Computed properties of Zn3TaNb2F18 (Immm)

Zn3TaNb2F18 was built from ZnNbF6 (Fm-3m) by replacing 33.3% of the Nb by Ta in an ordered pattern.

How was it computed?
VASP relaxed the cell in r2SCAN, with PBE PAW potentials (F, Zn, Nb_sv, Ta_pv), a 520 eV cutoff, Gaussian smearing of 0.1 eV. A copy was also relaxed with PBEsol (Quantum ESPRESSO).

Computing times, on virtual CPUs of a shared Intel Xeon server
Method | k-points | One run
r2SCAN (VASP) | 6×6×6 | not given
r2SCAN (GPAW) | 6×6×6 | 71 min on 8 CPUs
PBEsol (Quantum ESPRESSO) | 6×6×6 | not given
One run is the wall time to compute the 24-atom cell from scratch, at fixed geometry with those k-points, plus any analysis of its bands, orbitals and charges, which differs between methods.

The density of states is a broadened average over interpolated bands, and can be 20% or more from the value at the Fermi level itself. The k-mesh alone can make changes of about 3% in the density of states, so its trend here is hardly resolved. A review of the runs doubts the density of states, as the average over energy may be far from the value at the Fermi level itself, and can even change the other way.

Where are the atoms?
{"space_group": "Immm (No. 71)", "abc_angstrom": [5.657, 7.985, 16.959], "angles": [90, 90, 90], "sites": [["F", "8m", 0.2542, 0, 0.419], ["F", "8m", 0.2545, 0, 0.2495], ["F", "8m", 0.2495, 0, 0.0828], ["F", "4g", 0, 0.2563, 0], ["F", "8l", 0, 0.2486, 0.3365], ["Zn", "2a", 0, 0, 0], ["Zn", "4i", 0, 0, 0.3307], ["Ta", "2d", 0, 0.5, 0], ["Nb", "4j", 0.5, 0, 0.1654]]}

What does the calculation predict?
Property | Method and value
Formation energy (eV/atom) | r2SCAN gives −2.932, PBEsol gives −2.677
Volume per atom (Å³) | r2SCAN gives 15.96, PBEsol gives 15.91
Density of states within 0.4 eV of E_F (states/eV per atom) | r2SCAN gives 1.02, PBEsol gives 1.01

It has no band gap in r2SCAN, and the states at the Fermi level are mainly Nb d and Ta d.

What is known of its stability?
At 0 K, the machine-learned potential PET-MAD-S 1.6 finds it unstable, with imaginary vibration at the zone centre (down to 55i cm⁻¹). Its r2SCAN energy of mixing from ZnNbF6 and ZnTaF6 in the Fm-3m structure is −7 meV/atom.